Relaxed structures: TiNbSi2

In TiNbSi2, every Nb atom was replaced by V, Hf or Ta. Each began in the structure of TiNbSi2, and the atoms and the lattice relaxed within its symmetry.

TiNbSi2 (Pmc21), relaxed in PBEsol (our DFT code):
{"group": "Pmc2_1", "cell": {"a": 3.671, "b": 5.001, "c": 6.457}, "sites": [["Nb", "2b", 0.5, 0.3781, 0.3516], ["Si", "2a", 0, 0.3888, 0.6324], ["Si", "2b", 0.5, 0.104, 0.7211], ["Ti", "2a", 0, 0.1217, 0.9999]]}

TiNbSi2 (Pmc21), relaxed in TPSS (VASP):
{"group": "Pmc2_1", "cell": {"a": 3.684, "b": 5.023, "c": 6.483}, "sites": [["Nb", "2b", 0.5, 0.3777, 0.3513], ["Si", "2a", 0, 0.3867, 0.6328], ["Si", "2b", 0.5, 0.1049, 0.7209], ["Ti", "2a", 0, 0.1222, 0]]}

TiVSi2 (Pmc21), relaxed in PBEsol (our DFT code):
{"group": "Pmc2_1", "cell": {"a": 3.617, "b": 4.857, "c": 6.22}, "sites": [["Si", "2a", 0, 0.4, 0.6312], ["Si", "2b", 0.5, 0.1064, 0.7212], ["Ti", "2a", 0, 0.1162, 0.0005], ["V", "2b", 0.5, 0.3774, 0.3522]]}

TiVSi2 (Pmc21), relaxed in TPSS (VASP):
{"group": "Pmc2_1", "cell": {"a": 3.623, "b": 4.87, "c": 6.23}, "sites": [["Si", "2a", 0, 0.399, 0.6312], ["Si", "2b", 0.5, 0.1079, 0.7211], ["Ti", "2a", 0, 0.1166, 0.0009], ["V", "2b", 0.5, 0.3772, 0.3519]]}

TiHfSi2 (Pmc21), relaxed in r2SCAN (our DFT code):
{"group": "Pmc2_1", "cell": {"a": 3.704, "b": 5.122, "c": 6.715}, "sites": [["Hf", "2b", 0.5, 0.3785, 0.3514], ["Si", "2a", 0, 0.3854, 0.6335], ["Si", "2b", 0.5, 0.1042, 0.72], ["Ti", "2a", 0, 0.1252, 0.0001]]}

TiHfSi2 (Pmc21), relaxed in TPSS (VASP):
{"group": "Pmc2_1", "cell": {"a": 3.699, "b": 5.113, "c": 6.689}, "sites": [["Hf", "2b", 0.5, 0.3789, 0.3514], ["Si", "2a", 0, 0.3855, 0.6337], ["Si", "2b", 0.5, 0.1038, 0.7199], ["Ti", "2a", 0, 0.125, 0.0001]]}

TiTaSi2 (Pmc21), relaxed in r2SCAN (our DFT code):
{"group": "Pmc2_1", "cell": {"a": 3.698, "b": 4.989, "c": 6.459}, "sites": [["Si", "2a", 0, 0.3865, 0.6328], ["Si", "2b", 0.5, 0.1053, 0.7206], ["Ta", "2b", 0.5, 0.3784, 0.3515], ["Ti", "2a", 0, 0.1228, 0.0001]]}

TiTaSi2 (Pmc21), relaxed in TPSS (VASP):
{"group": "Pmc2_1", "cell": {"a": 3.694, "b": 4.989, "c": 6.438}, "sites": [["Si", "2a", 0, 0.3865, 0.6328], ["Si", "2b", 0.5, 0.1047, 0.7206], ["Ta", "2b", 0.5, 0.379, 0.3512], ["Ti", "2a", 0, 0.1229, 0.0004]]}

TiHfSi2 (Pmc21), held on the lattice of TiNbSi2, relaxed in r2SCAN (our DFT code):
{"group": "Pmc2_1", "cell": {"a": 3.686, "b": 5.02, "c": 6.501}, "sites": [["Hf", "2b", 0.5, 0.3797, 0.3505], ["Si", "2a", 0, 0.3841, 0.6338], ["Si", "2b", 0.5, 0.104, 0.7199], ["Ti", "2a", 0, 0.1242, 0.0008]]}

TiHfSi2 (Pmc21), held on the lattice of TiNbSi2, relaxed in PBEsol (our DFT code):
{"group": "Pmc2_1", "cell": {"a": 3.671, "b": 5.001, "c": 6.457}, "sites": [["Hf", "2b", 0.5, 0.3802, 0.3504], ["Si", "2a", 0, 0.3854, 0.6335], ["Si", "2b", 0.5, 0.1028, 0.7202], ["Ti", "2a", 0, 0.1239, 0.0009]]}

TiHfSi2 (Pmc21), held on the lattice of TiNbSi2, relaxed in TPSS (VASP):
{"group": "Pmc2_1", "cell": {"a": 3.684, "b": 5.023, "c": 6.483}, "sites": [["Hf", "2b", 0.5, 0.38, 0.3502], ["Si", "2a", 0, 0.384, 0.6338], ["Si", "2b", 0.5, 0.1038, 0.72], ["Ti", "2a", 0, 0.1242, 0.001]]}
